Relaxed structures: HfZrSe3Te

Biaxial strain was applied to HfZrSe3Te in the (0001) plane. Positive strain is tensile. Indices refer to the conventional cell of the ordered crystal (P3m1). The atoms and the rest of the lattice relaxed, so that the only stress is the imposed one.

HfZrSe3Te (P3m1), relaxed in rev-vdW-DF2 (Quantum ESPRESSO):
{"group": "P3m1", "cell": {"a": 3.792, "c": 12.669}, "sites": [["Hf", "1a", 0, 0, 0.4858], ["Se", "1b", "1/3", "2/3", 0.1293], ["Se", "1c", "2/3", "1/3", 0.3671], ["Se", "1c", "2/3", "1/3", 0.8792], ["Te", "1b", "1/3", "2/3", 0.6343], ["Zr", "1a", 0, 0, 0.0043]]}

HfZrSe3Te (P3m1), -0.5% biaxial strain in the (0001) plane, relaxed in r2SCAN+D3(BJ) (VASP):
{"group": "P3m1", "cell": {"a": 3.796, "c": 12.708}, "sites": [["Hf", "1a", 0, 0, 0.4854], ["Se", "1b", "1/3", "2/3", 0.1281], ["Se", "1c", "2/3", "1/3", 0.3686], ["Se", "1c", "2/3", "1/3", 0.8817], ["Te", "1b", "1/3", "2/3", 0.6313], ["Zr", "1a", 0, 0, 0.0049]]}

HfZrSe3Te (P3m1), -0.5% biaxial strain in the (0001) plane, relaxed in rev-vdW-DF2 (Quantum ESPRESSO):
{"group": "P3m1", "cell": {"a": 3.772, "c": 12.706}, "sites": [["Hf", "1a", 0, 0, 0.4857], ["Se", "1b", "1/3", "2/3", 0.1298], ["Se", "1c", "2/3", "1/3", 0.3665], ["Se", "1c", "2/3", "1/3", 0.8789], ["Te", "1b", "1/3", "2/3", 0.6346], ["Zr", "1a", 0, 0, 0.0045]]}

HfZrSe3Te (P3m1), +0.5% biaxial strain in the (0001) plane, relaxed in r2SCAN+D3(BJ) (VASP):
{"group": "P3m1", "cell": {"a": 3.834, "c": 12.649}, "sites": [["Hf", "1a", 0, 0, 0.4853], ["Se", "1b", "1/3", "2/3", 0.1272], ["Se", "1c", "2/3", "1/3", 0.3694], ["Se", "1c", "2/3", "1/3", 0.8825], ["Te", "1b", "1/3", "2/3", 0.6307], ["Zr", "1a", 0, 0, 0.0049]]}

HfZrSe3Te (P3m1), +0.5% biaxial strain in the (0001) plane, relaxed in rev-vdW-DF2 (Quantum ESPRESSO):
{"group": "P3m1", "cell": {"a": 3.81, "c": 12.645}, "sites": [["Hf", "1a", 0, 0, 0.4857], ["Se", "1b", "1/3", "2/3", 0.129], ["Se", "1c", "2/3", "1/3", 0.3674], ["Se", "1c", "2/3", "1/3", 0.8797], ["Te", "1b", "1/3", "2/3", 0.6338], ["Zr", "1a", 0, 0, 0.0044]]}

HfZrSe3Te (P3m1), +1% biaxial strain in the (0001) plane, relaxed in r2SCAN+D3(BJ) (VASP):
{"group": "P3m1", "cell": {"a": 3.853, "c": 12.617}, "sites": [["Hf", "1a", 0, 0, 0.4853], ["Se", "1b", "1/3", "2/3", 0.1268], ["Se", "1c", "2/3", "1/3", 0.3698], ["Se", "1c", "2/3", "1/3", 0.8829], ["Te", "1b", "1/3", "2/3", 0.6303], ["Zr", "1a", 0, 0, 0.0049]]}

HfZrSe3Te (P3m1), +1% biaxial strain in the (0001) plane, relaxed in rev-vdW-DF2 (Quantum ESPRESSO):
{"group": "P3m1", "cell": {"a": 3.829, "c": 12.617}, "sites": [["Hf", "1a", 0, 0, 0.4858], ["Se", "1b", "1/3", "2/3", 0.1284], ["Se", "1c", "2/3", "1/3", 0.368], ["Se", "1c", "2/3", "1/3", 0.88], ["Te", "1b", "1/3", "2/3", 0.6335], ["Zr", "1a", 0, 0, 0.0043]]}

HfZrSe3Te (P3m1), +1% biaxial strain in the (0001) plane, other dimensions held, relaxed in r2SCAN+D3(BJ) (VASP):
{"group": "P3m1", "cell": {"a": 3.853, "c": 12.68}, "sites": [["Hf", "1a", 0, 0, 0.4853], ["Se", "1b", "1/3", "2/3", 0.1263], ["Se", "1c", "2/3", "1/3", 0.3703], ["Se", "1c", "2/3", "1/3", 0.8834], ["Te", "1b", "1/3", "2/3", 0.6297], ["Zr", "1a", 0, 0, 0.0049]]}

HfZrSe3Te (P3m1), +1% biaxial strain in the (0001) plane, other dimensions held, relaxed in rev-vdW-DF2 (Quantum ESPRESSO):
{"group": "P3m1", "cell": {"a": 3.829, "c": 12.681}, "sites": [["Hf", "1a", 0, 0, 0.4859], ["Se", "1b", "1/3", "2/3", 0.1279], ["Se", "1c", "2/3", "1/3", 0.3686], ["Se", "1c", "2/3", "1/3", 0.8805], ["Te", "1b", "1/3", "2/3", 0.6329], ["Zr", "1a", 0, 0, 0.0043]]}
